Relaxed structures: MgZn3Te4

The outermost plane of Te on both faces of a (11-20) film of MgZn3Te4 was replaced by O, S or Se. The film has 40 atoms in its cell. They relaxed, at the in-plane lattice that an earlier step gave it.

A (11-20) film of MgZn3Te4, about 11 Å thick, relaxed in PBEsol:
40
Lattice="14.3694 0 0 0 7.5039 0 0 0 21.6649" pbc="T T F"
Te 1.069 6.08 6.094
Te 4.554 1.329 6.412
Te 11.511 1.375 6.365
Te 8.056 6.159 6.419
Mg 14.133 0.82 6.86
Zn 3.384 6.638 7.04
Zn 6.957 0.846 7.134
Zn 10.455 6.678 7.124
Mg 0.136 5.054 8.482
Zn 3.759 2.447 8.625
Te 1.104 2.479 8.568
Zn 10.783 2.474 8.623
Zn 7.229 5.07 8.639
Te 8.12 2.554 8.701
Te 4.568 4.987 8.683
Te 11.675 4.999 8.684
Mg 0.076 1.298 10.832
Te 4.598 1.254 10.832
Zn 7.255 1.268 10.832
Te 11.637 1.274 10.832
Te 1.071 6.223 10.832
Zn 3.715 6.256 10.832
Te 8.122 6.262 10.832
Zn 10.784 6.261 10.832
Zn 3.759 2.447 13.04
Zn 10.783 2.474 13.042
Te 8.12 2.554 12.964
Te 4.568 4.987 12.982
Te 11.675 4.999 12.98
Zn 7.229 5.07 13.026
Te 1.104 2.479 13.097
Mg 0.136 5.054 13.183
Zn 6.957 0.846 14.531
Zn 10.455 6.678 14.541
Zn 3.384 6.638 14.625
Mg 14.133 0.82 14.805
Te 8.056 6.159 15.246
Te 4.554 1.329 15.253
Te 11.511 1.375 15.3
Te 1.069 6.08 15.571

A (11-20) film of MgZn3Te4, about 11 Å thick, relaxed in r2SCAN:
40
Lattice="14.3694 0 0 0 7.5039 0 0 0 21.6649" pbc="T T F"
Te 1.057 6.07 6.048
Te 4.55 1.348 6.35
Te 11.518 1.39 6.302
Te 8.056 6.143 6.358
Mg 14.145 0.84 6.763
Zn 3.388 6.64 6.97
Zn 6.96 0.846 7.062
Zn 10.463 6.679 7.052
Te 1.078 2.453 8.544
Mg 0.14 5.043 8.452
Zn 3.75 2.453 8.588
Zn 10.797 2.48 8.588
Zn 7.237 5.062 8.604
Te 8.12 2.531 8.675
Te 4.562 5.006 8.656
Te 11.682 5.02 8.654
Mg 0.083 1.278 10.832
Te 4.583 1.271 10.832
Zn 7.252 1.263 10.832
Te 11.648 1.291 10.832
Te 1.051 6.193 10.832
Te 8.121 6.246 10.832
Zn 3.706 6.258 10.832
Zn 10.793 6.267 10.832
Te 8.12 2.531 12.99
Te 4.562 5.006 13.009
Te 11.682 5.02 13.01
Te 1.078 2.453 13.121
Zn 3.75 2.453 13.077
Zn 10.797 2.48 13.077
Zn 7.237 5.062 13.06
Mg 0.14 5.043 13.213
Zn 6.96 0.846 14.603
Zn 10.463 6.679 14.613
Zn 3.388 6.64 14.695
Mg 14.145 0.84 14.902
Te 4.55 1.348 15.315
Te 8.056 6.143 15.307
Te 11.518 1.39 15.363
Te 1.057 6.07 15.617

A (11-20) film of MgZn3Te4, about 11 Å thick, with O for the outermost Te, relaxed in PBEsol:
40
Lattice="14.3694 0 0 0 7.5039 0 0 0 22.4771" pbc="T T F"
Te 11.743 1.196 6.835
Te 8.06 6.146 6.837
Te 4.387 1.203 6.899
Mg 14.352 0.582 7.516
Zn 6.837 0.764 7.575
O 1.094 6.546 7.642
Zn 10.469 6.605 7.564
Zn 2.969 6.718 7.744
Mg 0.294 5.244 8.817
Te 1.1 2.626 8.945
Zn 10.83 2.409 8.991
Zn 7.197 5.036 9.035
Zn 3.734 2.461 9.091
Te 8.115 2.506 9.055
Te 11.763 4.932 9.069
Te 4.499 4.993 9.058
Te 4.636 1.231 11.239
Zn 7.309 1.239 11.239
Te 11.618 1.219 11.239
Mg 0.061 1.47 11.239
Zn 3.703 6.241 11.239
Te 8.136 6.201 11.239
Zn 10.834 6.169 11.239
Te 1.057 6.374 11.239
Zn 3.734 2.461 13.386
Te 8.115 2.506 13.422
Te 11.763 4.932 13.408
Te 4.499 4.993 13.419
Zn 7.197 5.036 13.442
Zn 10.83 2.409 13.486
Te 1.1 2.626 13.533
Mg 0.294 5.244 13.66
Zn 2.969 6.718 14.733
O 1.094 6.546 14.835
Zn 6.837 0.764 14.902
Zn 10.469 6.605 14.914
Mg 14.352 0.582 14.961
Te 4.387 1.203 15.578
Te 11.743 1.196 15.642
Te 8.06 6.146 15.64

A (11-20) film of MgZn3Te4, about 11 Å thick, with O for the outermost Te, relaxed in r2SCAN:
40
Lattice="14.3694 0 0 0 7.5039 0 0 0 22.4771" pbc="T T F"
Te 4.377 1.215 6.833
Te 11.753 1.204 6.768
Te 8.054 6.127 6.772
Mg 14.363 0.586 7.442
Zn 6.837 0.763 7.5
Zn 10.471 6.604 7.487
O 1.088 6.551 7.619
Zn 2.97 6.714 7.688
Mg 0.293 5.256 8.794
Te 1.07 2.622 8.917
Zn 10.852 2.41 8.956
Te 8.118 2.48 9.027
Te 4.499 5.001 9.035
Zn 7.211 5.025 9.001
Te 11.765 4.954 9.036
Zn 3.718 2.46 9.053
Te 4.619 1.246 11.239
Zn 7.304 1.235 11.239
Te 11.639 1.236 11.239
Mg 0.082 1.462 11.239
Zn 3.695 6.237 11.239
Te 8.137 6.186 11.239
Zn 10.846 6.177 11.239
Te 1.041 6.356 11.239
Zn 3.718 2.46 13.424
Te 4.499 5.001 13.442
Te 11.765 4.954 13.441
Zn 10.852 2.41 13.521
Te 8.118 2.48 13.45
Zn 7.211 5.025 13.476
Te 1.07 2.622 13.56
Mg 0.293 5.256 13.683
Zn 2.97 6.714 14.789
O 1.088 6.551 14.858
Mg 14.363 0.586 15.035
Zn 6.837 0.763 14.978
Zn 10.471 6.604 14.99
Te 4.377 1.215 15.644
Te 11.753 1.204 15.709
Te 8.054 6.127 15.705

A (11-20) film of MgZn3Te4, about 11 Å thick, with S for the outermost Te, relaxed in PBEsol:
40
Lattice="14.3694 0 0 0 7.5039 0 0 0 22.4771" pbc="T T F"
Te 4.497 1.282 6.845
Te 11.593 1.311 6.789
Te 8.058 6.151 6.826
S 1.095 6.266 6.963
Mg 14.206 0.737 7.358
Zn 10.46 6.649 7.539
Zn 6.915 0.814 7.55
Zn 3.229 6.67 7.562
Mg 0.18 5.117 8.876
Zn 10.796 2.447 9.014
Te 1.105 2.537 8.968
Zn 7.217 5.057 9.039
Zn 3.753 2.449 9.051
Te 8.118 2.535 9.087
Te 4.546 4.987 9.079
Te 11.702 4.972 9.083
Te 4.614 1.244 11.239
Zn 7.276 1.255 11.239
Te 11.629 1.253 11.239
Mg 0.072 1.364 11.239
Zn 3.713 6.248 11.239
Te 8.127 6.238 11.239
Zn 10.8 6.227 11.239
Te 1.067 6.284 11.239
Zn 3.753 2.449 13.426
Te 8.118 2.535 13.39
Te 4.546 4.987 13.398
Te 11.702 4.972 13.394
Zn 7.217 5.057 13.438
Zn 10.796 2.447 13.463
Te 1.105 2.537 13.509
Mg 0.18 5.117 13.601
Zn 6.915 0.814 14.927
Zn 10.46 6.649 14.938
Zn 3.229 6.67 14.916
Mg 14.206 0.737 15.119
S 1.095 6.266 15.514
Te 4.497 1.282 15.633
Te 11.593 1.311 15.688
Te 8.058 6.151 15.651

A (11-20) film of MgZn3Te4, about 11 Å thick, with S for the outermost Te, relaxed in r2SCAN:
40
Lattice="14.3694 0 0 0 7.5039 0 0 0 22.4771" pbc="T T F"
Te 11.597 1.323 6.724
Te 4.493 1.299 6.78
Te 8.055 6.133 6.764
S 1.085 6.267 6.934
Mg 14.215 0.754 7.268
Zn 6.919 0.813 7.477
Zn 10.465 6.648 7.466
Zn 3.237 6.67 7.496
Mg 0.182 5.115 8.849
Te 1.077 2.521 8.943
Zn 10.813 2.45 8.979
Zn 3.741 2.452 9.013
Zn 7.229 5.047 9.005
Te 8.12 2.511 9.061
Te 4.543 5 9.053
Te 11.707 4.992 9.052
Zn 7.272 1.25 11.239
Mg 0.084 1.349 11.239
Te 4.598 1.259 11.239
Te 11.644 1.268 11.239
Zn 3.705 6.247 11.239
Te 8.127 6.222 11.239
Zn 10.81 6.232 11.239
Te 1.049 6.259 11.239
Te 8.12 2.511 13.416
Te 4.543 5 13.424
Te 11.707 4.992 13.425
Zn 10.813 2.45 13.498
Te 1.077 2.521 13.534
Zn 3.741 2.452 13.464
Zn 7.229 5.047 13.472
Mg 0.182 5.115 13.628
Zn 6.919 0.813 15
Zn 10.465 6.648 15.011
Zn 3.237 6.67 14.981
Mg 14.215 0.754 15.209
S 1.085 6.267 15.543
Te 4.493 1.299 15.697
Te 8.055 6.133 15.713
Te 11.597 1.323 15.753

A (11-20) film of MgZn3Te4, about 11 Å thick, with Se for the outermost Te, relaxed in PBEsol:
40
Lattice="14.3694 0 0 0 7.5039 0 0 0 22.4771" pbc="T T F"
Te 4.518 1.302 6.834
Te 11.564 1.335 6.782
Se 1.08 6.187 6.778
Te 8.058 6.155 6.825
Mg 14.18 0.764 7.327
Zn 6.931 0.827 7.546
Zn 3.287 6.661 7.521
Zn 10.458 6.661 7.536
Mg 0.163 5.095 8.882
Zn 3.755 2.449 9.044
Te 1.105 2.516 8.971
Zn 10.791 2.458 9.019
Zn 7.222 5.062 9.041
Te 8.119 2.542 9.094
Te 4.555 4.987 9.084
Te 11.691 4.983 9.086
Te 4.609 1.248 11.239
Mg 0.072 1.342 11.239
Zn 7.269 1.26 11.239
Te 11.631 1.261 11.239
Te 8.125 6.247 11.239
Zn 10.794 6.24 11.239
Te 1.07 6.264 11.239
Zn 3.716 6.252 11.239
Zn 3.755 2.449 13.433
Te 8.119 2.542 13.383
Te 4.555 4.987 13.394
Te 11.691 4.983 13.391
Zn 7.222 5.062 13.436
Te 1.105 2.516 13.506
Zn 10.791 2.458 13.458
Mg 0.163 5.095 13.596
Zn 6.931 0.827 14.932
Zn 10.458 6.661 14.941
Zn 3.287 6.661 14.956
Mg 14.18 0.764 15.15
Te 4.518 1.302 15.643
Te 11.564 1.335 15.695
Se 1.08 6.187 15.699
Te 8.058 6.155 15.652

A (11-20) film of MgZn3Te4, about 11 Å thick, with Se for the outermost Te, relaxed in r2SCAN:
40
Lattice="14.3694 0 0 0 7.5039 0 0 0 22.4771" pbc="T T F"
Te 11.568 1.348 6.718
Se 1.069 6.187 6.748
Te 4.515 1.319 6.77
Te 8.055 6.137 6.764
Mg 14.189 0.783 7.233
Zn 6.934 0.826 7.473
Zn 3.294 6.662 7.454
Zn 10.464 6.659 7.463
Te 1.078 2.497 8.946
Mg 0.166 5.09 8.854
Zn 3.744 2.452 9.006
Zn 10.807 2.46 8.984
Zn 7.233 5.053 9.007
Te 8.12 2.518 9.068
Te 4.551 5.002 9.057
Te 11.697 5.002 9.055
Mg 0.083 1.325 11.239
Te 4.593 1.264 11.239
Zn 7.265 1.255 11.239
Te 11.646 1.276 11.239
Te 1.051 6.237 11.239
Te 8.125 6.231 11.239
Zn 10.804 6.245 11.239
Zn 3.707 6.252 11.239
Te 8.12 2.518 13.409
Te 4.551 5.002 13.42
Te 11.697 5.002 13.422
Te 1.078 2.497 13.531
Zn 3.744 2.452 13.471
Zn 10.807 2.46 13.493
Zn 7.233 5.053 13.47
Mg 0.166 5.09 13.623
Zn 6.934 0.826 15.004
Zn 3.294 6.662 15.023
Zn 10.464 6.659 15.014
Mg 14.189 0.783 15.244
Te 4.515 1.319 15.707
Te 8.055 6.137 15.713
Se 1.069 6.187 15.729
Te 11.568 1.348 15.759
